Relaxed structures: Pd2Au3In

One point defect at a time was put into Pd2Au3In: In vacancy; Au interstitial. The perfect cell has 36 atoms. Its lattice was held, and the atoms relaxed.

A neutral In vacancy in Pd2Au3In (Fddd), 36-atom cell, relaxed in r2SCAN:
{"group": "F222", "cell": {"a": 8.146, "b": 17.217, "c": 17.43}, "sites": [["Au", "4b", 0, 0, 0.5], ["Au", "4c", 0.25, 0.25, 0.25], ["Au", "8f", 0, 0.1653, 0.5], ["Au", "8g", 0, 0, 0.1672], ["Au", "8h", 0.25, 0.25, 0.5891], ["Au", "8i", 0.25, 0.0859, 0.25], ["Au", "16k", 0.0078, 0.1686, 0.8291], ["Au", "16k", 0.2479, 0.0854, 0.9156], ["In", "4a", 0, 0, 0], ["In", "8g", 0, 0, 0.3335], ["In", "8h", 0.25, 0.25, 0.0832], ["Pd", "8f", 0, 0.1699, 0], ["Pd", "8i", 0.25, 0.0808, 0.75], ["Pd", "16k", 0.001, 0.1668, 0.3342], ["Pd", "16k", 0.2475, 0.0822, 0.0827]]}

A neutral In vacancy in Pd2Au3In (Fddd), 36-atom cell, relaxed in PBEsol:
{"group": "F222", "cell": {"a": 8.071, "b": 17.094, "c": 17.278}, "sites": [["Au", "4b", 0, 0, 0.5], ["Au", "4c", 0.25, 0.25, 0.25], ["Au", "8f", 0, 0.1652, 0.5], ["Au", "8g", 0, 0, 0.1672], ["Au", "8h", 0.25, 0.25, 0.5887], ["Au", "8i", 0.25, 0.086, 0.25], ["Au", "16k", 0.0075, 0.1683, 0.8293], ["Au", "16k", 0.2482, 0.0855, 0.9158], ["In", "4a", 0, 0, 0], ["In", "8g", 0, 0, 0.3335], ["In", "8h", 0.25, 0.25, 0.0832], ["Pd", "8f", 0, 0.1696, 0], ["Pd", "8i", 0.25, 0.0814, 0.75], ["Pd", "16k", 0.0001, 0.3329, 0.8338], ["Pd", "16k", 0.2477, 0.0824, 0.083]]}

A neutral Au interstitial in Pd2Au3In (Fddd), 36-atom cell, relaxed in r2SCAN:
37
Lattice="0 8.1458 0 0 -4.0729 -8.6087 -8.715 4.0729 0" pbc="T T T"
Au -2.973 4.049 -8.592
Au -5.652 -0.116 -8.501
Au -7.52 1.555 -7.411
Pd -1.577 1.981 -7.333
Au -7.498 6.332 -7.305
Au -1.56 -2.053 -7.233
Au -4.478 2.142 -7.102
Pd -4.537 5.85 -7.11
Pd -6.752 3.894 -6.662
Pd -3.093 -0.105 -5.933
Au -2.602 3.986 -5.811
Au -5.84 8.085 -5.756
Au -0.428 0.077 -5.738
Pd -8.624 8.095 -5.544
Pd -5.039 4.061 -4.967
Au -7.166 5.9 -4.464
In -7.2 2.113 -4.358
Au -1.447 6.059 -4.344
Au -4.202 1.716 -4.241
In -1.418 2.062 -4.218
In -4.254 6.322 -4.166
Pd -8.687 4.021 -2.994
Pd -2.982 4.033 -2.958
Pd -5.939 8.1 -3.01
Au -0.026 4.052 -2.844
Au -2.772 8.095 -2.769
Au -5.892 4.029 -2.557
Au -7.337 6.107 -1.558
Au -4.311 2.015 -1.467
Au -1.526 5.969 -1.531
Pd -7.326 10.112 -1.477
Pd -1.471 2.051 -1.444
Pd -4.37 6.062 -1.398
In -5.774 8.139 -0.374
In -0.209 8.02 -0.304
In -2.921 4.031 -0.061
Au -0.015 4.038 -0.006

A neutral Au interstitial in Pd2Au3In (Fddd), 36-atom cell, relaxed in PBEsol:
37
Lattice="0 8.0706 0 0 -4.0353 -8.547 -8.6389 4.0353 0" pbc="T T T"
Au -5.622 -0.119 -8.451
Au -2.951 4.004 -8.526
Au -7.437 1.568 -7.359
Pd -1.563 1.958 -7.259
Au -7.44 6.278 -7.252
Au -1.536 -2.044 -7.179
Pd -4.489 5.805 -7.058
Au -4.44 2.113 -7.043
Pd -6.666 3.887 -6.623
Pd -3.05 -0.103 -5.872
Au -2.582 3.957 -5.769
Au -0.401 0.048 -5.705
Au -5.785 8.007 -5.726
Pd -8.551 8.034 -5.518
Pd -4.99 4.02 -4.93
Au -7.111 5.848 -4.435
In -7.136 2.106 -4.345
Au -1.44 6.004 -4.3
Au -4.171 1.696 -4.203
In -1.408 2.027 -4.208
In -4.222 6.268 -4.13
Pd -8.616 3.984 -2.965
Pd -5.905 8.03 -3
Pd -2.958 3.993 -2.939
Au -0.035 4.011 -2.831
Au -2.75 8.018 -2.737
Au -5.839 3.99 -2.545
Au -7.277 6.045 -1.555
Au -4.275 1.993 -1.458
Au -1.509 5.911 -1.507
Pd -7.268 10.022 -1.468
Pd -1.463 2.038 -1.436
Pd -4.329 5.995 -1.383
In -5.724 8.057 -0.388
In -0.208 7.958 -0.287
In -2.902 3.988 -0.046
Au -0.011 3.998 -0.006
